Relaxed structures: DyGa2

Films of DyGa2 with (11-20) faces were cut to different thicknesses. Each has the bulk's composition, and bare surfaces. The in-plane lattice was held at the bulk's, and all atoms relaxed.

DyGa2 (P6/mmm), spin-polarized, relaxed in PBE (VASP):
{"group": "P6/mmm", "cell": {"a": 4.254, "c": 4.178}, "sites": [["Dy", "1a", 0, 0, 0], ["Ga", "2d", "1/3", "2/3", 0.5]]}

The (11-20) surface of DyGa2 (P6/mmm), 4.3 Å film, spin-polarized, relaxed in PBE (VASP):
6
Lattice="4.1772 0 0 0 7.3675 0 0 0 15.1267" pbc="T T F"
Ga 2.089 1.269 6.398
Ga 2.089 6.099 6.398
Dy 0 3.684 6.725
Dy 0 0 8.401
Ga 2.089 2.415 8.728
Ga 2.089 4.952 8.728
